Computed properties of Hf2CrRh (P4/mmm)

Hf2CrRh was derived from Ti2CrRh (P4/mmm) by replacing Ti by Hf.

We optimised the atoms and lattice with plane-wave PBEsol in VASP, keeping the symmetry. We then ran r2SCAN+SOC (VASP) on the result. For comparison we relaxed it with the machine-learned potential PET-OMat-S.

Computing times, on virtual CPUs of a shared Intel Xeon server
Method | k-points | One run
PBEsol (VASP) | 13×13×6 | not given
r2SCAN (Quantum ESPRESSO) | 13×13×6 | 8.2 min on 16 CPUs
r2SCAN+SOC (VASP) | 13×13×6 | not given
mTASK (VASP) | 13×13×6 | not given
PET-OMat-S | n/a | under 1 s on 1 CPU
One run is the wall time to compute the 4-atom cell from scratch, at fixed geometry with those k-points, plus any analysis of its bands, orbitals and charges, which differs between methods.

The Fermi velocity is from interpolated bands, which at times puts it 10 to 20% too low. The density of states is a broadened average over interpolated bands, and can be 20% or more from the value at the Fermi level itself. Bulk Hf2CrRh was computed with parallel spins. At its relaxed geometry under PBEsol, the lower of two antiparallel starts ends within 15 meV per magnetic atom, so the true order is left open.

The crystal is tetragonal (P4/mmm). Its primitive cell in POSCAR format:
Hf2CrRh
1.0
3.1849 0 0
0 3.1849 0
0 0 6.4143
Hf Cr Rh
2 1 1
Direct
0 0 0.2433
0 0 0.7567
0.5 0.5 0
0.5 0.5 0.5

Formation energy (eV/atom): PBEsol gives −0.437, PET-OMat-S gives −0.435
Spin moment per atom (μB): PBEsol gives 0.20, r2SCAN+SOC gives 0.24
Volume per atom (Å³): PBEsol gives 16.27, PET-OMat-S gives 16.95
Bulk modulus (GPa): PET-OMat-S gives 155
Density of states at E_F (states/eV per atom): PBEsol gives 0.74, r2SCAN+SOC gives 0.53
Mean Fermi velocity (10⁵ m/s): PBEsol gives 3.0

It has no band gap in PBEsol, and the states at the Fermi level are mainly Cr d and Hf d. All-electron LDA (VWN) in the program FLEUR disagrees on the spin moment per atom, giving 0.00 μB. LDA in the program Quantum ESPRESSO disagrees on the spin moment per atom, giving 0.00 μB.

At 0 K, PET-OMat-S finds no imaginary vibration in a supercell of 16 atoms.